NaLiTaNbO6 (R3)

NaLiTaNbO6 was built from NaLiNb2O6 (R3; itself made from LiNbO3 by substitution) by replacing 50% of the Nb by Ta in an ordered pattern.

Structure relaxed by LDA in our DFT code. Also run on that structure: the hybrid PBE0 (VASP). Relaxed separately: the machine-learned potential SevenNet-l3i5.

Computing times, on virtual CPUs of a shared Intel Xeon (Granite Rapids) server
Method | k-points | One run
LDA (our DFT code) | 6×6×6 | 62 s on 1 CPU
r2SCAN+rVV10 (our DFT code) | 6×6×6 | 34 s on 1 CPU
PBE0 (VASP) | 3×3×3 | not given
SevenNet-l3i5 | n/a | under 1 s on 1 CPU
One run is the wall time to compute the 10-atom cell from scratch, at fixed geometry with those k-points, plus any analysis of its bands, orbitals and charges, which differs between methods.

The PBE0 k-mesh misses a band edge, which was reached by a step of 0.12 eV along the LDA bands. In LDA, the valence edge lies off the points of symmetry and was only roughly located, which at times puts the hole mass 10% or more off.

The crystal is trigonal (R3). Its primitive cell in extended XYZ format, in Å:
10
Lattice="0 3.0423 -4.5493 2.6347 -1.5211 -4.5493 -2.6347 -1.5211 -4.5493" pbc="T T T"
Li 0 0 -3.907
O -1.052 -1.114 -5.444
O -0.439 1.468 -5.444
O 1.491 -0.354 -5.444
O 0.585 -1.546 -7.749
O 1.046 1.28 -7.749
O -1.631 0.267 -7.749
Na 0 0 -10.412
Ta 0 0 -13.583
Nb 0 0 -6.814

Na has 6 O at 2.24 to 2.48 Å; Li has 6 O at 2.17 Å; Ta has 6 O at 1.90 to 2.06 Å.

Band gap (eV): LDA gives 3.22, PBE0 gives 5.45
Formation energy (eV/atom): LDA gives −2.899, SevenNet-l3i5 gives −2.548
Volume per atom (Å³): LDA gives 10.94, SevenNet-l3i5 gives 11.86
Bulk modulus (GPa): LDA gives 123, SevenNet-l3i5 gives 89
Harmonic-mean electron mass (m_e): LDA gives 1.057
Harmonic-mean hole mass (m_e): LDA gives 2.25

In LDA the gap is indirect; the valence edge is mainly O p; the conduction edge is mainly Nb d and Ta d.

At 0 K, LDA finds no imaginary vibration at the zone centre.